Relaxed structures: Co7Ge2Si2

One point defect at a time was put into Co7Ge2Si2: Si vacancy (8-fold site); Co vacancy (site 2 of 7); O interstitial. The perfect cell has 33 atoms. Its lattice was held, and the atoms relaxed.

Co7Ge2Si2 (P3m1), spin-polarized, relaxed in PBEsol:
{"group": "P3m1", "cell": {"a": 3.869, "c": 9.684}, "sites": [["Co", "1a", 0, 0, 0.5071], ["Co", "1b", "1/3", "2/3", 0.2307], ["Co", "1b", "1/3", "2/3", 0.7648], ["Co", "1c", "2/3", "1/3", 0.1147], ["Co", "1c", "2/3", "1/3", 0.3721], ["Co", "1c", "2/3", "1/3", 0.6329], ["Co", "1c", "2/3", "1/3", 0.8806], ["Ge", "1a", 0, 0, 0.2513], ["Ge", "1b", "1/3", "2/3", 0.4986], ["Si", "1a", 0, 0, 0.7502], ["Si", "1b", "1/3", "2/3", 0.9971]]}

A neutral Si vacancy (8-fold site) in Co7Ge2Si2 (P3m1), 33-atom cell, spin-polarized, relaxed in PBEsol:
{"group": "P31m", "cell": {"a": 6.702, "c": 9.684}, "sites": [["Co", "1a", 0, 0, 0.02], ["Co", "1a", 0, 0, 0.7722], ["Co", "2b", "1/3", "2/3", 0.2421], ["Co", "2b", "1/3", "2/3", 0.7801], ["Co", "3c", 0, 0.3308, 0.5051], ["Co", "3c", 0, 0.661, 0.6395], ["Co", "3c", 0, 0.6634, 0.379], ["Co", "3c", 0, 0.6679, 0.1269], ["Co", "3c", 0, 0.6734, 0.8908], ["Ge", "1a", 0, 0, 0.509], ["Ge", "2b", "1/3", "2/3", 0.5074], ["Ge", "3c", 0, 0.2949, 0.2485], ["Si", "2b", "1/3", "2/3", 0.0099], ["Si", "3c", 0, 0.3319, 0.7512]]}

A neutral Co vacancy (site 2 of 7) in Co7Ge2Si2 (P3m1), 33-atom cell, spin-polarized, relaxed in PBEsol:
{"group": "P31m", "cell": {"a": 6.702, "c": 9.684}, "sites": [["Co", "1a", 0, 0, 0.0992], ["Co", "1a", 0, 0, 0.3565], ["Co", "1a", 0, 0, 0.8677], ["Co", "2b", "1/3", "2/3", 0.112], ["Co", "2b", "1/3", "2/3", 0.3688], ["Co", "2b", "1/3", "2/3", 0.628], ["Co", "2b", "1/3", "2/3", 0.8756], ["Co", "3c", 0, 0.3117, 0.7475], ["Co", "3c", 0, 0.3422, 0.2238], ["Co", "3c", 0, 0.7587, 0.5496], ["Ge", "3c", 0, 0.3937, 0.4938], ["Ge", "3c", 0, 0.6764, 0.2479], ["Si", "3c", 0, 0.3387, 0.9887], ["Si", "3c", 0, 0.6436, 0.7736]]}

A neutral O interstitial in Co7Ge2Si2 (P3m1), 33-atom cell, spin-polarized, relaxed in PBEsol:
34
Lattice="5.8041 -3.351 0 0 -6.702 0 0 0 -9.6837" pbc="T T T"
O 4.8 -8.399 -9.683
Si 2.055 -5.655 -9.652
Si 3.338 -2.541 -9.659
Si 0 -2.095 -9.652
Co 3.845 -4.527 -8.503
Co 0.113 -4.403 -8.458
Co 1.872 -1.109 -8.503
Co 1.898 -5.599 -7.364
Co 5.774 -5.609 -7.364
Co 3.866 -2.236 -7.347
Si 3.828 -6.715 -7.237
Si 5.772 -3.381 -7.237
Si 1.949 -3.343 -7.235
Co 5.789 -7.828 -6.1
Co 3.842 -4.488 -6.112
Co 1.904 -1.131 -6.112
Co 3.843 -6.722 -4.901
Co 1.903 -3.37 -4.903
Co 5.774 -3.364 -4.901
Ge 1.909 -5.604 -4.826
Ge 5.775 -5.598 -4.826
Ge 3.837 -2.253 -4.837
Co 5.789 -7.828 -3.633
Co 3.845 -4.498 -3.614
Co 1.896 -1.123 -3.614
Ge 1.94 -3.348 -2.473
Ge 3.837 -6.721 -2.442
Ge 5.772 -3.37 -2.442
Co 1.905 -5.602 -2.27
Co 5.775 -5.603 -2.27
Co 3.857 -2.241 -2.329
Co 0.129 -4.394 -1.194
Co 3.844 -4.521 -1.134
Co 1.876 -1.113 -1.134
